Relaxed structures: Mg5Cu

Films of Mg5Cu with (10-10) faces were cut to different thicknesses. Each has the bulk's composition, and bare surfaces. Indices refer to the conventional cell of the ordered crystal (P-62m). On the hexagonal axes of the simpler crystal in which Mg and Cu aren't told apart, (10-10) is of the type {11-20}. The in-plane lattice was held at the bulk's, and all atoms relaxed.

Mg5Cu (P-62m), relaxed in r2SCAN:
{"group": "P-62m", "cell": {"a": 5.308, "c": 4.839}, "sites": [["Cu", "1a", 0, 0, 0], ["Mg", "2c", "1/3", "2/3", 0], ["Mg", "3g", 0, 0.6842, 0.5]]}

Mg5Cu (P-62m), relaxed in PBEsol:
{"group": "P-62m", "cell": {"a": 5.299, "c": 4.819}, "sites": [["Cu", "1a", 0, 0, 0], ["Mg", "2c", "1/3", "2/3", 0], ["Mg", "3g", 0, 0.6845, 0.5]]}

The (10-10) surface of Mg5Cu (P-62m), 4.6 Å film, relaxed in r2SCAN:
6
Lattice="5.3077 0 0 0 4.8387 0 0 0 16.0594" pbc="T T F"
Mg 5.194 0 6.535
Mg 1.857 2.419 6.568
Cu 2.766 0 8.03
Mg 4.362 2.419 8.03
Mg 5.194 0 9.524
Mg 1.857 2.419 9.491

The (10-10) surface of Mg5Cu (P-62m), 4.6 Å film, relaxed in PBEsol:
6
Lattice="5.2991 0 0 0 4.8193 0 0 0 16.0594" pbc="T T F"
Mg 5.176 0 6.526
Mg 1.858 2.41 6.565
Cu 2.775 0 8.03
Mg 4.355 2.41 8.03
Mg 5.176 0 9.534
Mg 1.858 2.41 9.495

The (10-10) surface of Mg5Cu (P-62m), 9.2 Å film, relaxed in r2SCAN:
12
Lattice="5.3077 0 0 0 4.8387 0 0 0 20.6485" pbc="T T F"
Mg 5.207 0 6.534
Mg 1.82 2.419 6.518
Mg 4.335 2.419 8.003
Cu 2.714 0 8.088
Mg 1.826 2.419 9.444
Mg 0.021 0 9.556
Mg 2.675 0 11.092
Mg 4.48 2.419 11.204
Cu 0.06 0 12.56
Mg 1.681 2.419 12.645
Mg 2.554 0 14.115
Mg 4.474 2.419 14.13

The (10-10) surface of Mg5Cu (P-62m), 9.2 Å film, relaxed in PBEsol:
12
Lattice="5.2991 0 0 0 4.8193 0 0 0 20.6485" pbc="T T F"
Mg 5.133 0 6.504
Mg 1.806 2.41 6.531
Mg 4.329 2.41 8.01
Cu 2.741 0 8.141
Mg 0.051 0 9.543
Mg 1.838 2.41 9.457
Mg 2.701 0 11.105
Mg 4.487 2.41 11.191
Cu 0.091 0 12.507
Mg 1.68 2.41 12.638
Mg 2.484 0 14.145
Mg 4.455 2.41 14.118

The (10-10) surface of Mg5Cu (P-62m), 13.8 Å film, relaxed in r2SCAN:
18
Lattice="5.3077 0 0 0 4.8387 0 0 0 25.2376" pbc="T T F"
Mg 5.231 0 6.603
Mg 1.836 2.419 6.556
Mg 4.338 2.419 8.047
Cu 2.708 0 8.114
Mg 1.816 2.419 9.469
Mg 0.02 0 9.616
Mg 2.669 0 11.105
Mg 4.445 2.419 11.186
Cu 5.301 0 12.619
Mg 1.649 2.419 12.619
Mg 2.669 0 14.132
Mg 4.445 2.419 14.052
Mg 0.02 0 15.622
Mg 1.816 2.419 15.769
Cu 2.708 0 17.124
Mg 4.338 2.419 17.191
Mg 5.231 0 18.634
Mg 1.836 2.419 18.682

The (10-10) surface of Mg5Cu (P-62m), 13.8 Å film, relaxed in PBEsol:
18
Lattice="5.2991 0 0 0 4.8193 0 0 0 25.2376" pbc="T T F"
Mg 5.144 0 6.561
Mg 1.811 2.41 6.566
Mg 4.326 2.41 8.051
Cu 2.723 0 8.167
Mg 1.822 2.41 9.482
Mg 0.037 0 9.595
Mg 2.681 0 11.106
Mg 4.46 2.41 11.186
Cu 0.017 0 12.619
Mg 1.667 2.41 12.619
Mg 2.681 0 14.132
Mg 4.46 2.41 14.052
Mg 0.037 0 15.643
Mg 1.822 2.41 15.756
Cu 2.723 0 17.071
Mg 4.326 2.41 17.186
Mg 5.144 0 18.677
Mg 1.811 2.41 18.671

The (10-10) surface of Mg5Cu (P-62m), 18.4 Å film, relaxed in r2SCAN:
24
Lattice="5.3077 0 0 0 4.8387 0 0 0 29.8267" pbc="T T F"
Mg 1.847 2.419 6.542
Mg 5.226 0 6.588
Mg 4.348 2.419 8.034
Cu 2.712 0 8.091
Mg 1.825 2.419 9.468
Mg 0.019 0 9.608
Mg 2.668 0 11.114
Mg 4.454 2.419 11.186
Cu 5.291 0 12.622
Mg 1.659 2.419 12.624
Mg 4.45 2.419 14.072
Mg 2.655 0 14.161
Mg 0.001 0 15.666
Mg 1.796 2.419 15.754
Cu 2.638 0 17.205
Mg 4.313 2.419 17.202
Mg 1.8 2.419 18.641
Mg 0.014 0 18.712
Mg 2.673 0 20.219
Mg 4.478 2.419 20.359
Cu 0.058 0 21.736
Mg 1.694 2.419 21.792
Mg 2.572 0 23.239
Mg 4.501 2.419 23.285

The (10-10) surface of Mg5Cu (P-62m), 18.4 Å film, relaxed in PBEsol:
24
Lattice="5.2991 0 0 0 4.8193 0 0 0 29.8267" pbc="T T F"
Mg 5.119 0 6.557
Mg 1.811 2.41 6.565
Mg 4.325 2.41 8.053
Cu 2.714 0 8.152
Mg 1.822 2.41 9.492
Mg 0.035 0 9.596
Mg 2.678 0 11.116
Mg 4.464 2.41 11.193
Cu 0.008 0 12.62
Mg 1.677 2.41 12.63
Mg 4.467 2.41 14.074
Mg 2.675 0 14.158
Mg 0.025 0 15.668
Mg 1.818 2.41 15.753
Cu 2.657 0 17.206
Mg 4.326 2.41 17.197
Mg 1.815 2.41 18.634
Mg 0.028 0 18.711
Mg 2.685 0 20.231
Mg 4.471 2.41 20.335
Cu 0.064 0 21.675
Mg 1.676 2.41 21.774
Mg 2.47 0 23.27
Mg 4.461 2.41 23.262
